Computed properties of Cr4CN (P2/c)

This crystal was modelled from Ti4CN (P2/c; itself made from Ti2N by substitution) by replacing Ti by Zr, then replacing Zr by Cr.

How was it computed?
VASP relaxed the cell in PBE, with PBE PAW potentials (C, N, Cr_pv), a 520 eV cutoff, Gaussian smearing of 0.1 eV. A copy was also relaxed with the machine-learned potential MACE-MPA-0.

Computing times, on virtual CPUs of a shared server
Method | k-points | One run
PBE (VASP) | 6×5×6 | 2.6 min on 4 CPUs
r2SCAN+rVV10 (VASP) | 6×5×6 | 9.1 min on 2 CPUs
MACE-MPA-0 | n/a | under 1 s on 1 CPU
One run is the wall time to compute the 12-atom cell from scratch, at fixed geometry with those k-points, plus any analysis of its bands, orbitals and charges, which differs between methods.

The density of states is a broadened average over interpolated bands, and can be 20% or more from the value at the Fermi level itself. The properties listed below are for a state without spin. Of similar compositions that were left so, about one in seven turned out to have a magnetic state that lies lower, so the missing moment may come from the set-up. The formation energy's elemental references include diamond-cubic C.

Where are the atoms?
The crystal is monoclinic (P2/c). Its primitive cell in extended XYZ format, in Å:
12
Lattice="4.7065 0 0.2269 0 5.5718 0 -1.6368 0 4.4071" pbc="T T T"
C 1.126 3.471 3.419
C 1.944 2.101 1.215
N -1.228 4.88 3.305
N -0.409 0.692 1.102
Cr 2.686 3.521 2.368
Cr 0.398 4.912 2.27
Cr 1.202 3.521 0.062
Cr 1.853 4.912 4.567
Cr 1.216 0.659 0.067
Cr 1.868 2.051 4.572
Cr 2.672 0.659 2.364
Cr 0.383 2.051 2.266

What does the calculation predict?
Property | Method and value
Formation energy (eV/atom) | PBE gives −0.174, MACE-MPA-0 gives −0.194
Volume per atom (Å³) | PBE gives 9.80, MACE-MPA-0 gives 9.67
Bulk modulus (GPa) | MACE-MPA-0 gives 210
Density of states within 0.4 eV of E_F (states/eV per atom) | PBE gives 0.91

It has no band gap in PBE, and the states at the Fermi level are mainly Cr d.

What is known of its stability?
At 0 K, MACE-MPA-0 finds no imaginary vibration at the zone centre.